Orthorhombic Gd3In3Si from first principles

Gd3In3Si was modelled from La3Al3Si (Imm2) by replacing Al by In, then replacing La by Gd.

Structure relaxed by PBEsol in the program VASP. Also run on that structure: r2SCAN+SOC (VASP). Relaxed separately: the machine-learned potential PET-OMat-S.

Computing times, on virtual CPUs of a shared Intel Xeon server
Method | k-points | One run
PBEsol (VASP) | 8×8×8 | 14 min on 16 CPUs
mBEEF (VASP) | 8×8×8 | 41 min on 12 CPUs
r2SCAN+SOC (VASP) | 8×8×8 | 73 min on 16 CPUs
r2SCAN (VASP) | 8×8×8 | 30 min on 16 CPUs
PET-OMat-S | n/a | under 1 s on 1 CPU
One run is the wall time to compute the 7-atom cell from scratch, at fixed geometry with those k-points, plus any analysis of its bands, orbitals and charges, which differs between methods.

PBEsol: Without U the 4f levels lie too near the Fermi level. r2SCAN+SOC: Without U the 4f levels lie too near the Fermi level; the spins' axis needn't be the easy one; such a functional's orbital moments tend to be too small, by 30 to 50% in metallic Fe and Co and several times over in CoO; the orbital moments and any gap depend on which of an open shell's states the run finds, which needn't be the lowest. The density of states is a broadened average over interpolated bands, and can be 20% or more from the value at the Fermi level itself. The spins were started parallel, and another order may lie lower. A review of the runs doubts the density of states from PBEsol (VASP), mBEEF (VASP) and r2SCAN (VASP), as the average over energy may be far from the value at the Fermi level itself, and can even change the other way.

Property | Method and value
Formation energy (eV/atom) | PBEsol gives −0.506, PET-OMat-S gives −0.455
Spin moment per atom (μB) | PBEsol gives 3.19, r2SCAN+SOC gives 3.26
Volume per atom (Å³) | PBEsol gives 25.25, PET-OMat-S gives 26.68
Bulk modulus (GPa) | PET-OMat-S gives 54
Density of states at E_F (states/eV per atom) | PBEsol gives 0.72, r2SCAN+SOC gives 0.45

It has no band gap in PBEsol, and the states at the Fermi level are mainly Gd f and Gd d.

At 0 K, PET-OMat-S finds it unstable, with imaginary vibration in a supercell of 56 atoms (down to 32i cm⁻¹).

The crystal is orthorhombic, Imm2 (No. 44), with a = 4.057 Å, b = 4.468 Å, c = 19.505 Å. Its sites are In 2a (0, 0, 0.5384), 2a (0, 0, 0.8314), 2b (1/2, 0, 0.2452); Si 2b (1/2, 0, 0.1141); Gd 2a (0, 0, 0.9983), 2a (0, 0, 0.3762), 2b (0, 1/2, 0.1729).